Relaxed structures: AuFeTe2

A uniaxial stress strained AuFeTe2 along [100]. Positive strain is tensile. Indices refer to the conventional cell of the ordered crystal (Cm). On the cubic axes of the simpler crystal in which Fe and Au aren't told apart, [100] is of the type <211>. The atoms and the rest of the lattice relaxed, so that the only stress is the imposed one.

AuFeTe2 (Cm), +1.5% uniaxial strain along [100], spin-polarized, relaxed in PBEsol (VASP):
{"group": "Cm", "cell": {"a": 7.388, "b": 4.27, "c": 7.234, "beta": 108.96}, "sites": [["Au", "2a", 0.0055, 0.5, 0.4957], ["Fe", "2a", 0.4974, 0.5, 0.0068], ["Te", "2a", 0.3602, 0, 0.1022], ["Te", "2a", 0.387, 0.5, 0.6453]]}

AuFeTe2 (Cm), +3% uniaxial strain along [100], spin-polarized, relaxed in PBEsol (VASP):
{"group": "Cm", "cell": {"a": 7.498, "b": 4.233, "c": 7.232, "beta": 109.65}, "sites": [["Au", "2a", 0.0083, 0.5, 0.4967], ["Fe", "2a", 0.4983, 0.5, 0.0077], ["Te", "2a", 0.3576, 0, 0.1012], ["Te", "2a", 0.3858, 0.5, 0.6444]]}

AuFeTe2 (Cm), +4.5% uniaxial strain along [100], spin-polarized, relaxed in PBEsol (VASP):
{"group": "Cm", "cell": {"a": 7.607, "b": 4.19, "c": 7.253, "beta": 110.55}, "sites": [["Au", "2a", 0.0097, 0.5, 0.4975], ["Fe", "2a", 0.4999, 0.5, 0.0081], ["Te", "2a", 0.3563, 0, 0.1005], ["Te", "2a", 0.3842, 0.5, 0.6439]]}

AuFeTe2 (Cm), +4.5% uniaxial strain along [100], other dimensions held, spin-polarized, relaxed in PBEsol (VASP):
{"group": "Cm", "cell": {"a": 7.607, "b": 4.303, "c": 7.277, "beta": 109.17}, "sites": [["Au", "2a", 0.0093, 0.5, 0.5006], ["Fe", "2a", 0.4986, 0.5, 0.0054], ["Te", "2a", 0.3584, 0, 0.1033], ["Te", "2a", 0.3837, 0.5, 0.6408]]}
